Magnetic moments of V3GeO8 (C2)

The starting structure is that of Hf3GeO8 (I-42m), with Hf replaced by V.

Method
VASP relaxed the atoms and the lattice in PBE+U, with PBE PAW potentials (O, V_pv, Ge_d), a 520 eV cutoff, Gaussian smearing of 0.05 eV, U = 3.25 eV on V d and 7×7×7 k-points along the computed cell's own vectors. r2SCAN was run once at that geometry, with no U, from the same starting spins. The spins are collinear and spin–orbit coupling is left out, so no moment has an orbital part. An atom's moment is the part within a sphere round it, so the atoms' moments needn't add up to the cell's. In a test, such moments on V to Ni lay typically 0.2 to 0.4 μB from measured ordered moments. In a test, a search of spin orders like the one below ended with antiparallel spins for three in four known antiferromagnets, and with parallel ones for seven in eight ferromagnets.

Computing times, on virtual CPUs of a shared Intel Xeon server
Method | k-points | Work | Runs | Total CPU time
PBE+U (VASP) | 7×7×7 | 1 cell of 12 atoms, relaxed | 23 | 18 h
r2SCAN (VASP) | 7×7×7 | 1 cell of 12 atoms, fixed geometry | 1 | 1.7 h
A total includes any relaxation, mostly from another method's geometry, and further runs for band edges, spin states, other properties or references, whose cells and meshes can differ.

The PBE+U formation energy is against the pure elements, each relaxed by the same method but with no U on V. It includes the fitted corrections of Wang et al. (2021) that the Materials Project uses: −0.687 eV for each O and −1.700 eV for each V. In a test on known compounds, such values lay typically 0.05 eV per atom from measured enthalpies, and over 0.18 in one case of ten. It doesn't show whether the crystal is stable against other compounds.

Structure
The crystal is monoclinic, C2 (No. 5), with a = 10.792 Å, b = 4.752 Å, c = 4.838 Å, β = 111.2°. These and the sites are of the conventional cell, and the computed one has 12 atoms.

Element | Site | Position | Spin moment in PBE+U (μB) | Spin moment in r2SCAN (μB)
O | 4c | 0.3375, 0.7875, 0.0383 | −0.09 | −0.11
O | 4c | 0.3356, 0.2130, 0.6599 | −0.08 | −0.10
O | 4c | 0.4132, 0.2446, 0.2141 | −0.03 | −0.03
O | 4c | 0.0938, 0.2312, 0.3703 | −0.03 | −0.03
V | 4c | 0.2588, 0.0311, 0.2733 | 1.09 | 1.06
V | 2a | 0, 0.4894, 0 | 1.19 | 1.28
Ge | 2b | 0, 0.9876, 1/2 | 0.00 | 0.01

Results
Property | Method and value
Net spin moment of the 12-atom cell | PBE+U gives 3.00 μB, r2SCAN gives 3.00 μB
Formation energy | PBE+U gives −2.212 eV/atom
Volume | PBE+U gives 9.64 Å³ per atom

In PBE+U the state given has parallel spins, and a gap at the computed k-points. Its spins started with sizes of 3 μB on V. The crystal was first relaxed from a start with parallel spins, and two other patterns of signs were then tried at that geometry. The first state was taken further. The nearest other had antiparallel spins that cancel, and lay 13 meV per atom of V above it. An order that wasn't tried may lie lower. While the symmetry was kept, the lowest of these states had partly filled d levels and no gap. So it was relaxed again with no symmetry, which lets the d orbitals fill otherwise. That lowered it by 38 meV per atom, and gave the structure and values here. The orders weren't compared again. Any distortions of under 0.02 Å were then averaged out. The crystal started in the space group I-42m and ended in C2. That change may belong to this one state at 0 K, and need not be seen in a sample.